Relaxed structures: Ta4Au

In Ta4Au, a fraction x of the Ta atoms was replaced by Nb. Every composition used one cell of 5 atoms with 4 of these sites, and the atoms and the lattice relaxed.

Ta4Au (I4/m), relaxed in vdW-DF3-opt2 (Quantum ESPRESSO):
{"group": "I4/m", "cell": {"a": 7.147, "c": 3.483}, "sites": [["Au", "2a", 0, 0, 0], ["Ta", "8h", 0.1021, 0.6931, 0.5]]}

Ta3NbAu (Cm), relaxed in PBEsol (our DFT code):
{"group": "Cm", "cell": {"a": 10.035, "b": 3.465, "c": 7.087, "beta": 134.71}, "sites": [["Au", "2a", 0.0005, 0, 0.0012], ["Nb", "2a", 0.1931, 0, 0.7959], ["Ta", "2a", 0.1038, 0.5, 0.4115], ["Ta", "2a", 0.3048, 0.5, 0.201], ["Ta", "2a", 0.3979, 0, 0.5903]]}

Ta2Nb2Au (C2/m), relaxed in PBEsol (our DFT code):
{"group": "C2/m", "cell": {"a": 10.039, "b": 3.459, "c": 7.07, "beta": 134.56}, "sites": [["Au", "2a", 0, 0, 0], ["Nb", "4i", 0.1946, 0, 0.7991], ["Ta", "4i", 0.104, 0.5, 0.4128]]}

Ta2Nb2Au (C2/m), relaxed in vdW-DF3-opt2 (Quantum ESPRESSO):
{"group": "C2/m", "cell": {"a": 10.099, "b": 3.47, "c": 7.115, "beta": 134.54}, "sites": [["Au", "2a", 0, 0, 0], ["Nb", "4i", 0.1941, 0, 0.7984], ["Ta", "4i", 0.1039, 0.5, 0.4129]]}

Ta2Nb2Au (C2/m), relaxed in r2SCAN+SOC (our DFT code):
{"group": "C2/m", "cell": {"a": 10.091, "b": 3.485, "c": 7.097, "beta": 134.4}, "sites": [["Au", "2a", 0, 0, 0], ["Nb", "4i", 0.1953, 0, 0.7995], ["Ta", "4i", 0.1039, 0.5, 0.4125]]}

Ta2Nb2Au (C2/m), relaxed in HSE06 (our DFT code):
{"group": "C2/m", "cell": {"a": 10.101, "b": 3.477, "c": 7.117, "beta": 134.43}, "sites": [["Au", "2a", 0, 0, 0], ["Nb", "4i", 0.1939, 0, 0.7977], ["Ta", "4i", 0.1031, 0.5, 0.4138]]}

Ta2Nb2Au (C2/m), relaxed in HISS (our DFT code):
{"group": "C2/m", "cell": {"a": 10.056, "b": 3.488, "c": 7.076, "beta": 134.17}, "sites": [["Au", "2a", 0, 0, 0], ["Nb", "4i", 0.1951, 0, 0.7992], ["Ta", "4i", 0.1034, 0.5, 0.4146]]}

TaNb3Au (Cm), relaxed in PBEsol (our DFT code):
{"group": "Cm", "cell": {"a": 10.064, "b": 3.449, "c": 7.098, "beta": 134.85}, "sites": [["Au", "2a", 0.0007, 0, 0], ["Nb", "2a", 0.1047, 0.5, 0.4141], ["Nb", "2a", 0.1934, 0, 0.7979], ["Nb", "2a", 0.3069, 0.5, 0.2008], ["Ta", "2a", 0.3943, 0, 0.5872]]}

Nb4Au (I4/m), relaxed in vdW-DF3-opt2 (Quantum ESPRESSO):
{"group": "I4/m", "cell": {"a": 7.168, "c": 3.451}, "sites": [["Au", "2a", 0, 0, 0], ["Nb", "8h", 0.1064, 0.6917, 0.5]]}
